Relaxed structures: Gd3InN

In Gd3InN, every Gd atom was replaced by Sc, Co, La or Lu. Each began in the structure of Gd3InN, and the atoms and the lattice relaxed within its symmetry.

Co3InN (Pm-3m), spin-polarized, relaxed in PBE (VASP):
{"group": "Pm-3m", "cell": {"a": 3.848}, "sites": [["Co", "3c", 0, 0.5, 0.5], ["In", "1a", 0, 0, 0], ["N", "1b", 0.5, 0.5, 0.5]]}

Lu3InN (Pm-3m), relaxed in PBE (VASP):
{"group": "Pm-3m", "cell": {"a": 4.681}, "sites": [["In", "1a", 0, 0, 0], ["Lu", "3c", 0, 0.5, 0.5], ["N", "1b", 0.5, 0.5, 0.5]]}

La3InN (Pm-3m), held on the lattice of Gd3InN, relaxed in PBE (VASP):
{"group": "Pm-3m", "cell": {"a": 4.886}, "sites": [["In", "1a", 0, 0, 0], ["La", "3c", 0, 0.5, 0.5], ["N", "1b", 0.5, 0.5, 0.5]]}
